Computed properties of BaSO4 (Cmcm)

This crystal was built from CaSO4 (Cmcm) by replacing Ca by Ba.

Method
VASP relaxed the cell in r2SCAN, with PBE PAW potentials (O, S, Ba_sv_GW), a 520 eV cutoff, Gaussian smearing of 0.02 eV. That geometry also served for the hybrid HSE06@PBE (GPAW). A copy was also relaxed with PBEsol (VASP) and the machine-learned potential SevenNet-0.

Computing times, on virtual CPUs of a shared Intel Xeon server
Method | k-points | One run
r2SCAN (VASP) | 5×5×4 | not given
r2SCAN (GPAW) | 5×5×4 | 14 min on 8 CPUs
PBEsol (VASP) | 5×5×4 | not given
MS2 (VASP) | 5×5×4 | not given
HSE06@PBE (GPAW) | 3×3×2 | 1.9 min on 4 CPUs
SevenNet-0 | n/a | under 1 s on 1 CPU
One run is the wall time to compute the 12-atom cell from scratch, at fixed geometry with those k-points, plus any analysis of its bands, orbitals and charges, which differs between methods.

The formation energy's elemental references include the S8 molecule.

Structure
{"space_group": "Cmcm (No. 63)", "abc_angstrom": [7.594, 6.869, 7.768], "angles": [90, 90, 90], "sites": [["O", "8g", 0.1574, 0.0443, 0.25], ["O", "8f", 0, 0.2983, 0.0965], ["S", "4c", 0, 0.1709, 0.25], ["Ba", "4c", 0, 0.6717, 0.25]]}

Ba has 8 O at 2.70 to 2.83 Å; S has 4 O at 1.48 Å.

Properties
Property | Method and value
Band gap (eV) | r2SCAN gives 6.37, HSE06@PBE gives 7.54, PBEsol gives 5.71
Formation energy (eV/atom) | r2SCAN gives −2.455, PBEsol gives −2.359, SevenNet-0 gives −2.274
Volume per atom (Å³) | r2SCAN gives 16.88, PBEsol gives 16.63, SevenNet-0 gives 17.65
Mean static permittivity | PBEsol gives 7.0
Bulk modulus (GPa) | PBEsol gives 49, SevenNet-0 gives 43
Harmonic-mean electron mass (m_e) | r2SCAN gives 0.507, PBEsol gives 0.500
Long-wavelength refractive index | PBEsol gives 1.62
Shear modulus (GPa) | PBEsol gives 17, SevenNet-0 gives 15

In r2SCAN the gap is indirect; the valence edge is mainly O p; the conduction edge is mainly O s.

Experiment
A sample of this composition has been made, with a cell that fits Pnma (Antao, 2012).

Stability
At 0 K, PBEsol finds no imaginary vibration at the zone centre.